Relaxed structures: Nb2VAu2

In Nb2VAu2, one V atom in 5 was replaced by Ti, Mn or Mo. All runs used one cell of 25 atoms, in which the atoms and the lattice relaxed.

Nb2VAu2 (I4/mmm), relaxed in r2SCAN+rVV10:
{"group": "I4/mmm", "cell": {"a": 3.298, "c": 15.275}, "sites": [["Au", "4e", 0, 0, 0.1971], ["Nb", "4e", 0, 0, 0.4046], ["V", "2a", 0, 0, 0]]}

Nb2VAu2 (I4/mmm), relaxed in HISS:
{"group": "I4/mmm", "cell": {"a": 3.279, "c": 15.38}, "sites": [["Au", "4e", 0, 0, 0.1966], ["Nb", "4e", 0, 0, 0.4057], ["V", "2a", 0, 0, 0]]}

Ti substituting for V in Nb2VAu2 (I4/mmm), 1 in 5, relaxed in r2SCAN:
{"group": "I4/m", "cell": {"a": 7.434, "c": 15.303}, "sites": [["Au", "4e", 0, 0, 0.1939], ["Au", "16i", 0.1007, 0.702, 0.3022], ["Nb", "4e", 0, 0, 0.4051], ["Nb", "16i", 0.102, 0.6936, 0.096], ["Ti", "2a", 0, 0, 0], ["V", "8h", 0.1022, 0.6994, 0.5]]}

Ti substituting for V in Nb2VAu2 (I4/mmm), 1 in 5, relaxed in PBEsol:
{"group": "I4/m", "cell": {"a": 7.383, "c": 15.145}, "sites": [["Au", "4e", 0, 0, 0.1951], ["Au", "16i", 0.1007, 0.7015, 0.302], ["Nb", "4e", 0, 0, 0.4049], ["Nb", "16i", 0.1017, 0.6945, 0.096], ["Ti", "2a", 0, 0, 0], ["V", "8h", 0.1014, 0.6996, 0.5]]}

Ti substituting for V in Nb2VAu2 (I4/mmm), 1 in 5, relaxed in r2SCAN+rVV10:
{"group": "I4/m", "cell": {"a": 7.412, "c": 15.231}, "sites": [["Au", "4e", 0, 0, 0.1944], ["Au", "16i", 0.1006, 0.7019, 0.3019], ["Nb", "4e", 0, 0, 0.4048], ["Nb", "16i", 0.1019, 0.6939, 0.0963], ["Ti", "2a", 0, 0, 0], ["V", "8h", 0.1022, 0.6994, 0.5]]}

Ti substituting for V in Nb2VAu2 (I4/mmm), 1 in 5, relaxed in HSE06:
{"group": "I4/m", "cell": {"a": 7.392, "c": 15.343}, "sites": [["Au", "4e", 0, 0, 0.1932], ["Au", "16i", 0.1004, 0.7023, 0.3021], ["Nb", "4e", 0, 0, 0.4059], ["Nb", "16i", 0.1026, 0.6924, 0.0955], ["Ti", "2a", 0, 0, 0], ["V", "8h", 0.1036, 0.6987, 0.5]]}

Ti substituting for V in Nb2VAu2 (I4/mmm), 1 in 5, relaxed in HISS:
{"group": "I4/m", "cell": {"a": 7.373, "c": 15.345}, "sites": [["Au", "4e", 0, 0, 0.1928], ["Au", "16i", 0.1003, 0.7026, 0.302], ["Nb", "4e", 0, 0, 0.406], ["Nb", "16i", 0.103, 0.6918, 0.0957], ["Ti", "2a", 0, 0, 0], ["V", "8h", 0.1051, 0.6982, 0.5]]}

Mn substituting for V in Nb2VAu2 (I4/mmm), 1 in 5, relaxed in r2SCAN:
{"group": "I4/m", "cell": {"a": 7.361, "c": 15.383}, "sites": [["Au", "4e", 0, 0, 0.1968], ["Au", "16i", 0.099, 0.6996, 0.3036], ["Mn", "2a", 0, 0, 0], ["Nb", "4e", 0, 0, 0.4053], ["Nb", "16i", 0.0989, 0.7023, 0.0942], ["V", "8h", 0.1005, 0.6995, 0.5]]}

Mn substituting for V in Nb2VAu2 (I4/mmm), 1 in 5, relaxed in PBEsol:
{"group": "I4/m", "cell": {"a": 7.309, "c": 15.236}, "sites": [["Au", "4e", 0, 0, 0.1978], ["Au", "16i", 0.099, 0.6994, 0.3033], ["Mn", "2a", 0, 0, 0], ["Nb", "4e", 0, 0, 0.405], ["Nb", "16i", 0.0988, 0.7029, 0.0944], ["V", "8h", 0.0998, 0.6997, 0.5]]}

Mn substituting for V in Nb2VAu2 (I4/mmm), 1 in 5, relaxed in r2SCAN+rVV10:
{"group": "I4/m", "cell": {"a": 7.341, "c": 15.301}, "sites": [["Au", "4e", 0, 0, 0.1971], ["Au", "16i", 0.099, 0.6996, 0.3032], ["Mn", "2a", 0, 0, 0], ["Nb", "4e", 0, 0, 0.4049], ["Nb", "16i", 0.099, 0.7022, 0.0946], ["V", "8h", 0.1004, 0.6996, 0.5]]}

Mn substituting for V in Nb2VAu2 (I4/mmm), 1 in 5, relaxed in HSE06:
{"group": "I4/m", "cell": {"a": 7.324, "c": 15.402}, "sites": [["Au", "4e", 0, 0, 0.1954], ["Au", "16i", 0.0991, 0.7, 0.3035], ["Mn", "2a", 0, 0, 0], ["Nb", "4e", 0, 0, 0.406], ["Nb", "16i", 0.0995, 0.701, 0.0936], ["V", "8h", 0.1012, 0.6993, 0.5]]}

Mn substituting for V in Nb2VAu2 (I4/mmm), 1 in 5, relaxed in HISS:
{"group": "I4/m", "cell": {"a": 7.31, "c": 15.39}, "sites": [["Au", "4e", 0, 0, 0.195], ["Au", "16i", 0.0992, 0.7002, 0.3034], ["Mn", "2a", 0, 0, 0], ["Nb", "4e", 0, 0, 0.406], ["Nb", "16i", 0.0999, 0.7004, 0.0936], ["V", "8h", 0.1016, 0.6991, 0.5]]}

Mo substituting for V in Nb2VAu2 (I4/mmm), 1 in 5, relaxed in r2SCAN:
{"group": "I4/m", "cell": {"a": 7.416, "c": 15.329}, "sites": [["Au", "4e", 0, 0, 0.198], ["Au", "16i", 0.1006, 0.6998, 0.3032], ["Mo", "2a", 0, 0, 0], ["Nb", "4e", 0, 0, 0.4047], ["Nb", "16i", 0.1001, 0.6992, 0.0956], ["V", "8h", 0.0979, 0.7007, 0.5]]}

Mo substituting for V in Nb2VAu2 (I4/mmm), 1 in 5, relaxed in PBEsol:
{"group": "I4/m", "cell": {"a": 7.366, "c": 15.18}, "sites": [["Au", "4e", 0, 0, 0.1983], ["Au", "16i", 0.1005, 0.6999, 0.3027], ["Mo", "2a", 0, 0, 0], ["Nb", "4e", 0, 0, 0.4045], ["Nb", "16i", 0.1001, 0.6993, 0.0959], ["V", "8h", 0.0979, 0.7008, 0.5]]}

Mo substituting for V in Nb2VAu2 (I4/mmm), 1 in 5, relaxed in r2SCAN+rVV10:
{"group": "I4/m", "cell": {"a": 7.395, "c": 15.256}, "sites": [["Au", "4e", 0, 0, 0.1983], ["Au", "16i", 0.1006, 0.6998, 0.3028], ["Mo", "2a", 0, 0, 0], ["Nb", "4e", 0, 0, 0.4044], ["Nb", "16i", 0.1001, 0.6992, 0.096], ["V", "8h", 0.0979, 0.7007, 0.5]]}

Mo substituting for V in Nb2VAu2 (I4/mmm), 1 in 5, relaxed in HSE06:
{"group": "I4/m", "cell": {"a": 7.373, "c": 15.365}, "sites": [["Au", "4e", 0, 0, 0.1976], ["Au", "16i", 0.1005, 0.6998, 0.3033], ["Mo", "2a", 0, 0, 0], ["Nb", "4e", 0, 0, 0.4057], ["Nb", "16i", 0.1004, 0.699, 0.0947], ["V", "8h", 0.0984, 0.7005, 0.5]]}

Mo substituting for V in Nb2VAu2 (I4/mmm), 1 in 5, relaxed in HISS:
{"group": "I4/m", "cell": {"a": 7.354, "c": 15.36}, "sites": [["Au", "4e", 0, 0, 0.1975], ["Au", "16i", 0.1005, 0.6998, 0.3032], ["Mo", "2a", 0, 0, 0], ["Nb", "4e", 0, 0, 0.4056], ["Nb", "16i", 0.1008, 0.6989, 0.0948], ["V", "8h", 0.0985, 0.7002, 0.5]]}
